Relaxed structures from a DFT study of interstitial Ta in In2O3 (Ia-3)

They can include metastable forms and reference structures, such as a clean host or a free molecule. Learned potentials proposed many of the starting structures, and made any amorphous part.

A periodic cell (In32O48Ta, charge +3), relaxed in HSE06:
81
Lattice="0 0 -10.1568 0 10.1568 0 10.1568 0 0" pbc="T T T"
In 5.094 10.103 -10.155
In 5.125 5.123 -10.144
In 7.567 7.174 -10.15
O 6.492 3.74 -9.163
O 3.214 1.309 -9.139
O 1.413 6.393 -9.144
O 8.649 8.702 -9.12
Ta 1.131 1.127 -9.025
O 9.365 1.258 -8.881
O 1.259 9.363 -8.912
O 1.012 3.215 -8.84
O 6.049 6.498 -8.791
O 4.079 8.732 -8.774
O 6.396 1.006 -8.741
O 3.754 4.108 -8.724
O 8.831 5.952 -8.741
In 5.107 2.587 -7.89
In 10.081 7.513 -7.906
In 2.265 5.099 -7.565
In 7.248 5.091 -7.594
In 7.928 10.133 -7.597
In 3.098 10.014 -7.405
In 5.131 7.584 -7.235
In 10.015 2.743 -7.062
O 1.315 1.003 -6.943
O 3.77 6.05 -6.479
O 6.418 9.201 -6.487
O 4.116 1.43 -6.399
O 6.057 3.671 -6.384
O 8.762 4.221 -6.403
O 0.992 6.484 -6.41
O 9.193 8.752 -6.423
O 8.737 1.375 -6.072
O 1.433 3.746 -6.041
O 6.524 6.429 -6.033
O 3.754 8.757 -5.928
In 2.562 7.243 -5.06
In 7.618 7.959 -5.059
In 10.111 10.152 -5.063
In 5.131 0.006 -5.029
In 2.593 2.261 -5.046
In 7.59 2.915 -5.023
In 0.012 5.118 -5.025
In 5.115 5.109 -5.04
O 1.416 8.827 -4.199
O 6.506 1.358 -4.103
O 3.678 3.766 -4.097
O 8.726 6.421 -4.101
O 1.012 1.408 -3.758
O 3.747 0.987 -3.663
O 9.207 3.662 -3.737
O 1.364 6.045 -3.653
O 4.123 6.519 -3.721
O 6.056 8.721 -3.727
O 6.435 4.117 -3.632
O 8.827 9.2 -3.608
In 0.006 7.563 -2.977
In 5.099 2.556 -2.906
In 7.184 -0.001 -2.586
In 2.921 5.127 -2.565
In 2.25 10.078 -2.636
In 7.965 5.09 -2.538
In 10.139 2.552 -2.227
In 5.097 7.612 -2.191
O 8.712 1.024 -1.498
O 1.036 8.647 -1.451
O 4.227 3.746 -1.393
O 1.381 4.08 -1.42
O 6.428 6.048 -1.429
O 3.733 9.187 -1.397
O 5.961 1.409 -1.323
O 9.206 6.546 -1.329
O 8.758 3.727 -0.964
O 3.669 6.412 -0.949
O 6.548 8.82 -0.95
O 1.263 1.272 -0.79
In 9.604 9.589 -0.551
In 7.523 2.242 -0.071
In 2.747 3.089 -0.141
In 0.001 5.088 -0.046
In 2.558 7.922 -0.018

A periodic cell (In32O48Ta, charge +1), relaxed in HSE06:
81
Lattice="0 0 -10.1568 0 10.1568 0 10.1568 0 0" pbc="T T T"
In 5.124 5.111 -10.151
In 7.572 7.192 -10.135
In 5.076 10.154 -10.141
Ta 0.949 0.953 -9.21
O 3.423 1.275 -9.191
O 6.501 3.742 -9.178
O 1.424 6.429 -9.144
O 8.592 8.692 -9.036
O 0.969 3.405 -8.893
O 6.05 6.482 -8.79
O 4.13 8.719 -8.78
O 6.432 1.018 -8.739
O 9.311 1.453 -8.743
O 3.768 4.124 -8.71
O 8.834 5.964 -8.731
O 1.42 9.314 -8.712
In 5.1 2.569 -7.923
In 10.088 7.553 -7.913
In 7.93 0.003 -7.571
In 2.242 5.102 -7.591
In 7.263 5.084 -7.597
In 3.067 10.088 -7.456
In 5.131 7.602 -7.245
In 10.086 2.708 -7.096
O 1.27 0.97 -6.757
O 3.763 6.06 -6.488
O 6.415 9.21 -6.475
O 4.122 1.452 -6.392
O 6.059 3.673 -6.401
O 8.789 4.192 -6.429
O 0.986 6.501 -6.42
O 9.197 8.756 -6.396
O 8.721 1.383 -6.032
O 1.453 3.769 -6.041
O 6.528 6.437 -6.033
O 3.733 8.79 -5.971
In 10.154 0.021 -5.088
In 2.571 2.242 -5.061
In 0.012 5.124 -5.051
In 5.108 5.107 -5.055
In 2.567 7.264 -5.077
In 7.631 7.978 -5.057
In 5.111 0.012 -5.038
In 7.602 2.918 -5.033
O 1.433 8.834 -4.196
O 6.483 1.373 -4.113
O 3.674 3.763 -4.102
O 8.735 6.431 -4.103
O 3.743 0.985 -3.66
O 1.019 1.423 -3.733
O 9.211 3.687 -3.748
O 1.374 6.05 -3.679
O 4.13 6.527 -3.725
O 6.059 8.735 -3.731
O 6.438 4.129 -3.635
O 8.846 9.215 -3.606
In 0.027 7.571 -2.969
In 5.086 2.566 -2.899
In 7.194 0.027 -2.592
In 2.918 5.129 -2.56
In 2.25 10.088 -2.607
In 7.979 5.105 -2.532
In 0.004 2.591 -2.233
In 5.106 7.63 -2.184
O 8.695 1.126 -1.572
O 1.125 8.592 -1.469
O 4.193 3.733 -1.373
O 1.384 4.128 -1.442
O 6.432 6.059 -1.427
O 3.767 9.196 -1.406
O 5.968 1.431 -1.33
O 9.217 6.556 -1.317
O 8.757 3.766 -0.966
O 3.687 6.415 -0.952
O 6.558 8.846 -0.947
O 1.456 1.415 -0.847
In 9.559 9.559 -0.603
In 7.555 2.249 -0.074
In 2.71 3.064 -0.075
In 0.022 5.073 -0.009
In 2.591 7.93 -0.003

A periodic cell (In32O48Ta, charge +2, net moment 1 μB), relaxed in HSE06:
81
Lattice="0 0 -10.1568 0 10.1568 0 10.1568 0 0" pbc="T T T"
In 5.128 5.121 -10.147
In 7.577 7.192 -10.138
In 5.072 10.145 -10.146
O 3.292 1.267 -9.176
O 6.499 3.748 -9.167
Ta 1.029 1.03 -9.134
O 1.428 6.401 -9.145
O 8.646 8.722 -9.086
O 0.987 3.283 -8.896
O 9.311 1.405 -8.777
O 6.057 6.493 -8.789
O 4.124 8.723 -8.778
O 1.386 9.311 -8.756
O 6.403 1.018 -8.735
O 3.762 4.11 -8.723
O 8.839 5.972 -8.733
In 5.097 2.581 -7.904
In 10.104 7.547 -7.911
In 7.93 0.004 -7.579
In 2.26 5.099 -7.581
In 7.26 5.094 -7.594
In 3.071 10.041 -7.437
In 5.137 7.6 -7.24
In 10.042 2.725 -7.091
O 1.268 0.987 -6.876
O 3.772 6.058 -6.486
O 6.421 9.213 -6.478
O 4.11 1.439 -6.4
O 6.058 3.676 -6.392
O 8.778 4.212 -6.416
O 0.997 6.499 -6.414
O 9.195 8.757 -6.41
O 1.44 3.762 -6.053
O 8.724 1.384 -6.039
O 6.53 6.44 -6.03
O 3.747 8.777 -5.95
In 10.145 0.016 -5.091
In 2.582 2.259 -5.064
In 2.57 7.26 -5.068
In 7.63 7.978 -5.055
In 5.121 0.016 -5.035
In 7.6 2.923 -5.027
In 0.016 5.128 -5.042
In 5.115 5.115 -5.048
O 1.431 8.839 -4.189
O 6.494 1.373 -4.106
O 3.677 3.771 -4.104
O 8.737 6.436 -4.099
O 1.018 1.428 -3.761
O 3.748 0.996 -3.663
O 9.213 3.685 -3.742
O 1.374 6.057 -3.669
O 4.133 6.529 -3.722
O 6.064 8.737 -3.726
O 6.441 4.132 -3.633
O 8.845 9.22 -3.602
In 0.025 7.576 -2.97
In 5.095 2.569 -2.903
In 7.193 0.025 -2.586
In 2.923 5.136 -2.563
In 2.252 10.104 -2.615
In 7.978 5.107 -2.533
In 0.005 2.583 -2.233
In 5.107 7.63 -2.184
O 8.723 1.077 -1.517
O 4.213 3.747 -1.385
O 1.385 4.122 -1.438
O 6.436 6.063 -1.425
O 1.077 8.646 -1.44
O 3.753 9.194 -1.405
O 5.973 1.43 -1.324
O 9.221 6.56 -1.318
O 8.757 3.752 -0.968
O 1.409 1.384 -0.851
O 3.685 6.42 -0.95
O 6.561 8.845 -0.941
In 9.573 9.573 -0.589
In 7.547 2.252 -0.059
In 2.727 3.07 -0.121
In 0.017 5.071 -0.018
In 2.583 7.93 -0.001

A periodic cell (In32O48Ta, charge +5), relaxed in DD-RSH-CAM:
81
Lattice="0 0 -10.1568 0 10.1568 0 10.1568 0 0" pbc="T T T"
In 5.115 5.144 -10.153
O 6.47 3.744 -9.173
O 1.39 6.41 -9.158
O 8.667 8.693 -9.162
O 3.204 1.368 -9.143
Ta 1.15 1.161 -9.01
O 1.29 9.389 -8.953
O 9.378 1.213 -8.874
O 6.399 1.011 -8.768
O 1.01 3.211 -8.801
O 8.813 5.962 -8.758
O 6.05 6.502 -8.796
O 4.093 8.768 -8.796
O 3.741 4.145 -8.721
In 5.115 2.617 -7.898
In 10.062 7.5 -7.915
In 2.262 5.129 -7.553
In 7.248 5.099 -7.597
In 7.936 10.134 -7.612
In 3.148 10.055 -7.439
In 5.13 7.596 -7.245
O 1.358 1.026 -6.961
In 10.044 2.732 -7.01
O 3.763 6.077 -6.472
O 9.191 8.764 -6.45
O 6.429 9.208 -6.497
O 4.134 1.45 -6.413
O 6.064 3.697 -6.396
O 8.768 4.208 -6.408
O 0.985 6.482 -6.424
O 8.758 1.374 -6.068
O 1.44 3.756 -6.023
O 6.513 6.443 -6.046
O 3.749 8.78 -5.961
In 2.561 7.261 -5.069
In 7.604 7.962 -5.07
In 5.132 0.017 -5.041
In 2.607 2.274 -5.04
In 7.585 2.925 -5.029
In 0.005 5.128 -5.024
In 5.112 5.124 -5.046
In 10.084 10.138 -5.047
O 1.4 8.826 -4.205
O 6.492 1.373 -4.108
O 3.686 3.775 -4.092
O 8.727 6.431 -4.112
O 0.999 1.403 -3.762
O 3.733 0.998 -3.686
O 9.197 3.672 -3.729
O 1.362 6.064 -3.666
O 4.112 6.524 -3.726
O 6.045 8.739 -3.738
O 6.432 4.123 -3.646
O 8.802 9.188 -3.635
In 10.149 7.568 -2.981
In 5.089 2.573 -2.909
In 2.241 10.077 -2.665
In 7.177 0.004 -2.603
In 2.913 5.142 -2.573
In 7.95 5.099 -2.554
In 10.124 2.557 -2.222
In 5.088 7.616 -2.207
O 8.687 1.004 -1.49
O 0.991 8.683 -1.473
O 4.197 3.76 -1.391
O 1.362 4.107 -1.401
O 6.418 6.056 -1.431
O 9.177 6.536 -1.355
O 3.707 9.202 -1.405
O 5.953 1.411 -1.345
O 8.752 3.718 -0.968
O 3.66 6.441 -0.962
O 6.525 8.815 -0.981
O 1.218 1.309 -0.783
In 9.66 9.673 -0.491
In 7.491 2.253 -0.095
In 2.719 3.156 -0.119
In 10.127 5.121 -0.073
In 7.554 7.186 -0.009
In 2.545 7.948 -0.035
In 5.11 10.097 -0.031

A periodic cell (In32O48Ta, charge +4, net moment 1 μB), relaxed in DD-RSH-CAM:
81
Lattice="0 0 -10.1568 0 10.1568 0 10.1568 0 0" pbc="T T T"
In 5.113 5.147 -10.153
O 6.467 3.749 -9.175
O 1.388 6.414 -9.155
O 8.668 8.697 -9.152
O 3.205 1.36 -9.148
Ta 1.145 1.154 -9.017
O 9.381 1.222 -8.86
O 1.295 9.391 -8.948
O 6.402 1.016 -8.77
O 1.01 3.219 -8.81
O 8.813 5.957 -8.757
O 6.05 6.505 -8.796
O 4.091 8.764 -8.792
O 3.742 4.142 -8.726
In 5.11 2.611 -7.9
In 10.059 7.501 -7.911
In 2.258 5.122 -7.56
In 7.244 5.097 -7.597
In 7.937 10.138 -7.615
In 3.132 10.044 -7.432
In 5.131 7.596 -7.245
O 1.345 1.024 -6.95
In 10.029 2.742 -7.022
O 3.763 6.072 -6.478
O 6.428 9.21 -6.498
O 4.129 1.445 -6.417
O 6.06 3.693 -6.396
O 8.761 4.216 -6.404
O 0.983 6.479 -6.422
O 9.188 8.762 -6.443
O 8.75 1.379 -6.066
O 1.433 3.755 -6.029
O 6.513 6.442 -6.045
O 3.753 8.774 -5.957
In 2.562 7.257 -5.074
In 7.608 7.963 -5.069
In 10.087 10.146 -5.054
In 5.135 0.018 -5.046
In 2.598 2.271 -5.049
In 7.584 2.927 -5.027
In 0.005 5.125 -5.023
In 5.111 5.123 -5.047
O 1.401 8.825 -4.215
O 6.492 1.375 -4.109
O 3.681 3.774 -4.098
O 8.727 6.432 -4.109
O 1.004 1.4 -3.756
O 3.737 0.996 -3.692
O 9.197 3.673 -3.729
O 1.362 6.062 -3.666
O 4.114 6.525 -3.729
O 6.049 8.74 -3.739
O 6.43 4.125 -3.645
O 8.808 9.195 -3.623
In 10.153 7.569 -2.984
In 5.085 2.573 -2.913
In 2.248 10.07 -2.671
In 7.175 0.009 -2.602
In 2.914 5.143 -2.574
In 7.95 5.102 -2.551
In 10.126 2.555 -2.221
In 5.09 7.62 -2.209
O 8.684 1.018 -1.49
O 1.008 8.68 -1.475
O 4.202 3.766 -1.397
O 1.367 4.104 -1.407
O 6.42 6.062 -1.431
O 9.183 6.547 -1.35
O 3.717 9.199 -1.409
O 5.945 1.414 -1.345
O 8.75 3.728 -0.971
O 3.661 6.44 -0.961
O 6.536 8.82 -0.976
O 1.208 1.308 -0.779
In 9.644 9.654 -0.517
In 7.49 2.259 -0.098
In 2.728 3.146 -0.127
In 10.134 5.117 -0.071
In 7.557 7.187 -0.005
In 2.543 7.95 -0.033
In 5.106 10.099 -0.025

A periodic cell (In32O48Ta, charge +3), relaxed in DD-RSH-CAM:
81
Lattice="0 0 -10.1568 0 10.1568 0 10.1568 0 0" pbc="T T T"
In 7.561 7.177 -10.151
In 5.123 5.126 -10.145
O 6.484 3.739 -9.164
O 3.198 1.33 -9.134
O 1.403 6.398 -9.144
O 8.659 8.691 -9.134
Ta 1.129 1.125 -9.027
O 9.371 1.229 -8.864
O 1.276 9.368 -8.941
O 6.401 1.006 -8.751
O 1.018 3.199 -8.819
O 6.054 6.491 -8.788
O 4.09 8.747 -8.781
O 3.754 4.122 -8.717
O 8.821 5.954 -8.749
In 5.119 2.599 -7.886
In 10.072 7.498 -7.904
In 2.268 5.112 -7.552
In 7.255 5.089 -7.59
In 7.932 10.127 -7.597
In 3.126 10.038 -7.422
In 5.131 7.586 -7.239
O 1.336 1.009 -6.959
In 10.038 2.726 -7.034
O 3.769 6.061 -6.465
O 6.425 9.196 -6.482
O 4.13 1.437 -6.399
O 6.068 3.686 -6.385
O 8.77 4.204 -6.403
O 0.991 6.475 -6.412
O 9.188 8.749 -6.431
O 8.752 1.368 -6.061
O 1.44 3.746 -6.027
O 6.517 6.433 -6.037
O 3.754 8.766 -5.946
In 2.565 7.25 -5.062
In 7.613 7.954 -5.06
In 10.099 10.136 -5.051
In 5.133 0.005 -5.031
In 2.605 2.265 -5.034
In 7.592 2.911 -5.023
In 0.011 5.116 -5.023
In 5.117 5.112 -5.038
O 1.408 8.816 -4.197
O 6.498 1.362 -4.099
O 3.692 3.765 -4.087
O 8.732 6.42 -4.102
O 1.012 1.398 -3.753
O 3.746 0.986 -3.672
O 9.202 3.667 -3.73
O 1.368 6.05 -3.66
O 4.119 6.512 -3.718
O 6.055 8.726 -3.728
O 6.439 4.113 -3.638
O 8.817 9.184 -3.618
In 0.004 7.556 -2.973
In 5.097 2.559 -2.898
In 2.251 10.068 -2.652
In 2.917 5.127 -2.564
In 7.186 10.154 -2.592
In 7.96 5.09 -2.542
In 10.133 2.551 -2.222
In 5.096 7.607 -2.196
O 8.701 1.01 -1.49
O 1.022 8.656 -1.462
O 4.21 3.746 -1.385
O 1.374 4.091 -1.405
O 6.427 6.047 -1.423
O 3.725 9.182 -1.4
O 5.963 1.401 -1.333
O 9.19 6.535 -1.338
O 8.755 3.718 -0.968
O 3.673 6.42 -0.954
O 6.538 8.81 -0.965
O 1.234 1.29 -0.785
In 9.627 9.612 -0.529
In 7.508 2.244 -0.08
In 2.73 3.117 -0.117
In 10.143 5.1 -0.056
In 2.557 7.927 -0.024
In 5.106 10.093 -0.013

A periodic cell (In32O48Ta, charge +1), relaxed in DD-RSH-CAM:
81
Lattice="0 0 -10.1568 0 10.1568 0 10.1568 0 0" pbc="T T T"
In 5.114 5.122 -10.153
In 7.559 7.19 -10.145
In 5.08 10.153 -10.147
Ta 0.946 0.951 -9.213
O 3.528 1.315 -9.178
O 6.477 3.74 -9.188
O 1.399 6.477 -9.141
O 8.615 8.684 -9.074
O 0.983 3.505 -8.853
O 6.481 1.021 -8.763
O 6.055 6.477 -8.789
O 4.149 8.728 -8.785
O 9.347 1.442 -8.68
O 3.765 4.152 -8.712
O 8.813 5.957 -8.739
O 1.483 9.354 -8.726
In 5.101 2.567 -7.942
In 10.057 7.512 -7.904
In 7.942 0.002 -7.573
In 2.223 5.101 -7.594
In 7.257 5.074 -7.594
In 3.098 10.108 -7.461
In 5.127 7.599 -7.251
In 10.105 2.704 -7.064
O 1.31 0.983 -6.654
O 3.749 6.062 -6.484
O 6.429 9.204 -6.478
O 4.149 1.451 -6.395
O 6.061 3.677 -6.415
O 8.787 4.18 -6.418
O 0.976 6.477 -6.422
O 9.195 8.757 -6.422
O 8.73 1.377 -6.012
O 1.451 3.766 -6.013
O 6.515 6.437 -6.039
O 3.743 8.788 -5.984
In 10.154 0.014 -5.085
In 2.569 2.222 -5.061
In 5.102 5.102 -5.061
In 2.569 7.258 -5.087
In 7.626 7.969 -5.065
In 5.122 0.009 -5.049
In 7.598 2.912 -5.035
In 0.01 5.114 -5.04
O 1.425 8.813 -4.203
O 6.476 1.374 -4.108
O 3.678 3.748 -4.1
O 8.736 6.427 -4.106
O 3.741 0.976 -3.684
O 1.022 1.399 -3.685
O 9.205 3.685 -3.734
O 1.374 6.055 -3.686
O 4.124 6.514 -3.725
O 6.056 8.736 -3.735
O 6.437 4.124 -3.648
O 8.834 9.198 -3.635
In 0.018 7.558 -2.971
In 5.076 2.568 -2.905
In 7.192 0.018 -2.605
In 2.912 5.127 -2.564
In 2.258 10.058 -2.648
In 7.97 5.097 -2.537
In 0.003 2.589 -2.222
In 5.098 7.626 -2.193
O 8.688 1.088 -1.549
O 1.087 8.615 -1.476
O 5.961 1.424 -1.35
O 4.181 3.744 -1.375
O 1.379 4.146 -1.433
O 6.428 6.056 -1.427
O 3.741 9.194 -1.404
O 9.2 6.527 -1.33
O 8.759 3.741 -0.969
O 3.684 6.429 -0.959
O 6.529 8.833 -0.964
O 1.445 1.478 -0.81
In 9.57 9.57 -0.592
In 7.516 2.257 -0.104
In 2.706 3.095 -0.056
In 0.015 5.076 -0.009
In 2.59 7.941 -0.004

A periodic cell (In32O48Ta, charge +2, net moment 1 μB), relaxed in DD-RSH-CAM:
81
Lattice="0 0 -10.1568 0 10.1568 0 10.1568 0 0" pbc="T T T"
In 5.076 10.14 -10.155
In 5.126 5.122 -10.148
In 7.569 7.191 -10.139
O 3.285 1.276 -9.172
O 6.492 3.746 -9.166
Ta 1.036 1.037 -9.127
O 1.42 6.406 -9.141
O 8.658 8.716 -9.103
O 0.991 3.276 -8.887
O 9.318 1.387 -8.756
O 6.061 6.486 -8.785
O 4.133 8.732 -8.78
O 1.408 9.318 -8.773
O 6.408 1.022 -8.743
O 3.76 4.117 -8.721
O 8.831 5.975 -8.74
In 5.105 2.591 -7.9
In 10.098 7.535 -7.908
In 7.932 0.001 -7.578
In 2.264 5.106 -7.57
In 7.264 5.094 -7.59
In 3.086 10.053 -7.448
In 5.138 7.6 -7.24
In 10.054 2.715 -7.077
O 1.278 0.991 -6.883
O 3.77 6.066 -6.474
O 6.428 9.21 -6.472
O 4.117 1.441 -6.402
O 6.065 3.688 -6.394
O 8.782 4.2 -6.414
O 0.997 6.492 -6.416
O 9.19 8.759 -6.42
O 8.733 1.382 -6.03
O 1.442 3.76 -6.047
O 6.524 6.444 -6.034
O 3.749 8.782 -5.963
In 10.14 0.007 -5.086
In 2.592 2.263 -5.057
In 2.574 7.264 -5.068
In 7.627 7.974 -5.056
In 5.122 0.015 -5.037
In 7.6 2.922 -5.026
In 0.015 5.126 -5.041
In 5.118 5.117 -5.045
O 1.423 8.831 -4.187
O 6.486 1.377 -4.102
O 3.689 3.769 -4.097
O 8.743 6.436 -4.102
O 1.022 1.419 -3.756
O 3.746 0.997 -3.67
O 9.21 3.69 -3.735
O 1.378 6.061 -3.676
O 4.13 6.523 -3.717
O 6.061 8.743 -3.726
O 6.445 4.129 -3.639
O 8.838 9.209 -3.614
In 0.024 7.568 -2.972
In 5.095 2.573 -2.899
In 7.191 0.023 -2.594
In 2.923 5.137 -2.562
In 2.255 10.097 -2.627
In 7.975 5.106 -2.536
In 0.002 2.584 -2.231
In 5.107 7.627 -2.188
O 8.718 1.059 -1.505
O 4.201 3.748 -1.381
O 1.383 4.132 -1.429
O 6.437 6.061 -1.42
O 1.059 8.658 -1.445
O 3.742 9.189 -1.403
O 5.976 1.422 -1.332
O 9.21 6.548 -1.326
O 8.759 3.742 -0.973
O 3.69 6.428 -0.953
O 6.549 8.837 -0.953
O 1.392 1.405 -0.844
In 9.581 9.581 -0.581
In 7.535 2.254 -0.066
In 2.716 3.084 -0.109
In 0.008 5.076 -0.024
In 2.585 7.932 -0.004
